KCo2O3 (R-3m)

The starting structure is that of KPd2O3 (R-3m), with Pd replaced by Co.

VASP relaxed the atoms and the lattice in PBE+U, with PBE PAW potentials (O, K_sv, Co), a 520 eV cutoff, Gaussian smearing of 0.05 eV, U = 3.32 eV on Co d and 5×5×5 k-points along the computed cell's own vectors. r2SCAN was run once at that geometry, with no U, from the same starting spins. The spins are collinear and spin–orbit coupling is left out, so no moment has an orbital part. An atom's moment is the part within a sphere round it, so the atoms' moments needn't add up to the cell's. In a test, such moments on V to Ni lay typically 0.2 to 0.4 μB from measured ordered moments. In a test, a search of spin orders like the one below ended with antiparallel spins for three in four known antiferromagnets, and with parallel ones for seven in eight ferromagnets.

Computing times, on virtual CPUs of a shared Intel Xeon server
Method | k-points | Work | Runs | Total CPU time
PBE+U (VASP) | 5×5×5 | 1 cell of 12 atoms, relaxed | 25 | 13 h
r2SCAN (VASP) | 5×5×5 | 1 cell of 12 atoms, fixed geometry | 1 | 1.7 h
A total includes any relaxation, mostly from another method's geometry, and further runs for band edges, spin states, other properties or references, whose cells and meshes can differ.

The PBE+U formation energy is against the pure elements, each relaxed by the same method but with no U on Co. It includes the fitted corrections of Wang et al. (2021) that the Materials Project uses: −0.687 eV for each O and −1.638 eV for each Co. In a test on known compounds, such values lay typically 0.05 eV per atom from measured enthalpies, and over 0.18 in one case of ten. It doesn't show whether the crystal is stable against other compounds.

Property | Method and value
Net spin moment of the 12-atom cell | PBE+U gives 4.00 μB, r2SCAN gives 4.00 μB
Formation energy | PBE+U gives −1.368 eV/atom
Volume | PBE+U gives 14.63 Å³ per atom

In PBE+U the state given has parallel spins, and a gap at the computed k-points. Its spins started with sizes of 0.6 μB on Co. The crystal was first relaxed from a start with parallel spins, and two other patterns of signs were then tried at that geometry. The first state is the one given. The nearest other had antiparallel spins that cancel, and lay within 1 meV per atom of Co of it, above or below. So small a difference leaves the true order open. The same was done from high starting moments on Co, which ended 12 meV per atom higher, with up to 3.1 μB on Co. The relaxation kept the symmetry of the atoms and their starting spins. Any distortions of under 0.02 Å were then averaged out.

The crystal is trigonal (R-3m). Its 12-atom cell in POSCAR format:
KCo2O3
1.0
2.8614 1.652 6.1879
-2.8614 1.652 6.1879
0 -3.304 6.1879
O K Co
6 2 4
Direct
0.3925 0.8809 0.8809
0.8809 0.8809 0.3925
0.8809 0.3925 0.8809
0.6075 0.1191 0.1191
0.1191 0.1191 0.6075
0.1191 0.6075 0.1191
0.8336 0.8336 0.8336
0.1664 0.1664 0.1664
0.5 0 0.5
0 0.5 0.5
0.5 0.5 0
0 0 0

Spin moments in μB, in the same order of atoms:
PBE+U: 0.01 0.01 0.01 0.01 0.01 0.01 0.00 0.00 1.34 1.34 1.34 −0.02
r2SCAN: 0.02 0.02 0.02 0.02 0.02 0.02 0.00 0.00 1.31 1.31 1.31 −0.03